Relaxed structures: BaTiO3

In BaTiO3, every Ba atom was replaced by Sr or Pb. Each began in the structure of BaTiO3, and the atoms and the lattice relaxed within its symmetry.

BaTiO3 (Pm-3m), unstable to distortion according to a learned potential, relaxed in PBE+U (Quantum ESPRESSO):
{"group": "Pm-3m", "cell": {"a": 4.034}, "sites": [["Ba", "1b", 0.5, 0.5, 0.5], ["O", "3d", 0, 0, 0.5], ["Ti", "1a", 0, 0, 0]]}

SrTiO3 (Pm-3m), relaxed in PBE+U (Quantum ESPRESSO):
{"group": "Pm-3m", "cell": {"a": 3.947}, "sites": [["O", "3d", 0, 0, 0.5], ["Sr", "1b", 0.5, 0.5, 0.5], ["Ti", "1a", 0, 0, 0]]}

PbTiO3 (Pm-3m), unstable to distortion according to a learned potential, relaxed in PBE+U (Quantum ESPRESSO):
{"group": "Pm-3m", "cell": {"a": 3.976}, "sites": [["O", "3d", 0, 0, 0.5], ["Pb", "1b", 0.5, 0.5, 0.5], ["Ti", "1a", 0, 0, 0]]}

SrTiO3 (Pm-3m), held on the lattice of BaTiO3, relaxed in r2SCAN (VASP):
{"group": "Pm-3m", "cell": {"a": 3.998}, "sites": [["O", "3d", 0, 0, 0.5], ["Sr", "1b", 0.5, 0.5, 0.5], ["Ti", "1a", 0, 0, 0]]}

SrTiO3 (Pm-3m), held on the lattice of BaTiO3, relaxed in PBE+U (Quantum ESPRESSO):
{"group": "Pm-3m", "cell": {"a": 4.034}, "sites": [["O", "3d", 0, 0, 0.5], ["Sr", "1b", 0.5, 0.5, 0.5], ["Ti", "1a", 0, 0, 0]]}

SrTiO3 (Pm-3m), held on the lattice of BaTiO3, relaxed in AM05 (SIESTA):
{"group": "Pm-3m", "cell": {"a": 3.984}, "sites": [["O", "3d", 0, 0, 0.5], ["Sr", "1b", 0.5, 0.5, 0.5], ["Ti", "1a", 0, 0, 0]]}
